Relaxed structures: NaHF2

A uniaxial stress strained NaHF2 along [0001]. Positive strain is tensile. The atoms and the rest of the lattice relaxed, so that the only stress is the imposed one.

NaHF2 (R-3m), -1.2% uniaxial strain along [0001], relaxed in PBEsol (Quantum ESPRESSO):
{"group": "R-3m", "cell": {"a": 3.507, "c": 13.61}, "sites": [["F", "6c", 0, 0, 0.4161], ["H", "3b", 0, 0, 0.5], ["Na", "3a", 0, 0, 0]]}

NaHF2 (R-3m), -2.4% uniaxial strain along [0001], relaxed in PBEsol (Quantum ESPRESSO):
{"group": "R-3m", "cell": {"a": 3.527, "c": 13.444}, "sites": [["F", "6c", 0, 0, 0.4152], ["H", "3b", 0, 0, 0.5], ["Na", "3a", 0, 0, 0]]}

NaHF2 (R-3m), -3.6% uniaxial strain along [0001], relaxed in PBEsol (Quantum ESPRESSO):
{"group": "R-3m", "cell": {"a": 3.547, "c": 13.279}, "sites": [["F", "6c", 0, 0, 0.4142], ["H", "3b", 0, 0, 0.5], ["Na", "3a", 0, 0, 0]]}

NaHF2 (R-3m), -3.6% uniaxial strain along [0001], other dimensions held, relaxed in PBEsol (Quantum ESPRESSO):
{"group": "R-3m", "cell": {"a": 3.488, "c": 13.279}, "sites": [["F", "6c", 0, 0, 0.4144], ["H", "3b", 0, 0, 0.5], ["Na", "3a", 0, 0, 0]]}
